Relaxed structures: ScTaGa2As2

Films of ScTaGa2As2 with (110) faces were cut to different thicknesses. Each has the bulk's composition, and bare surfaces. Indices refer to the conventional cell of the ordered crystal (F222). The in-plane lattice was held at the bulk's, and all atoms relaxed.

The (110) surface of ScTaGa2As2 (F222), 4.4 Å film, relaxed in PBEsol (GPAW):
12
Lattice="5.0617 0 0 0 8.9657 0 0 0 16.6673" pbc="T T F"
As 0.132 1.558 6.805
Ga 2.491 2.609 6.974
As 3.622 7.144 6.999
Ga 0.104 5.062 7.29
Sc 1.15 7.793 7.367
Ta 2.575 4.972 8.178
Ta 3.716 0.489 8.489
Sc 0.08 3.31 9.3
Ga 1.126 0.58 9.377
As 2.67 2.661 9.668
Ga 3.801 7.092 9.693
As 1.098 6.041 9.862

The (110) surface of ScTaGa2As2 (F222), 6.6 Å film, relaxed in PBEsol (GPAW):
18
Lattice="5.0617 0 0 0 8.9657 0 0 0 18.8658" pbc="T T F"
Ga 3.313 4.572 5.946
As 4.83 1.766 6.417
Ga 0.819 4.155 7.072
Ga 1.464 0.447 7.783
As 2.926 2.5 7.856
As 3.695 6.432 7.911
Sc 1.174 6.758 8.247
Ta 4.02 0.014 8.433
Sc 5.038 2.74 9.433
Ta 2.507 4.489 9.433
Ta 0.995 0.014 10.433
Sc 3.841 6.758 10.619
As 2.089 2.5 11.01
As 1.32 6.432 10.955
Ga 3.551 0.447 11.083
Ga 4.195 4.155 11.794
As 0.185 1.766 12.449
Ga 1.702 4.572 12.92

The (110) surface of ScTaGa2As2 (F222), 8.8 Å film, relaxed in PBEsol (GPAW):
24
Lattice="5.0617 0 0 0 8.9657 0 0 0 21.0643" pbc="T T F"
Ga 2.77 4.779 5.636
As 0.611 0.397 7.189
As 3.646 3.046 7.324
Sc 1.687 6.977 7.349
As 4.198 6.193 7.407
Ga 0.877 4.24 7.522
Ga 2.855 0.71 8.099
Sc 0.153 2.075 9.203
Ta 3.018 4.7 9.317
Ta 4.482 7.975 9.28
As 1.902 7.442 9.976
Ga 0.443 5.259 10.075
Ga 3.295 0.776 10.989
As 1.835 2.959 11.088
Ta 0.719 0.217 11.748
Ta 4.317 3.492 11.785
Sc 3.584 6.558 11.862
Ga 0.883 5.193 12.965
Ga 2.861 8.723 13.542
As 4.601 1.71 13.658
Sc 2.05 2.494 13.715
As 0.092 7.529 13.741
As 3.127 4.88 13.875
Ga 0.967 0.296 15.428
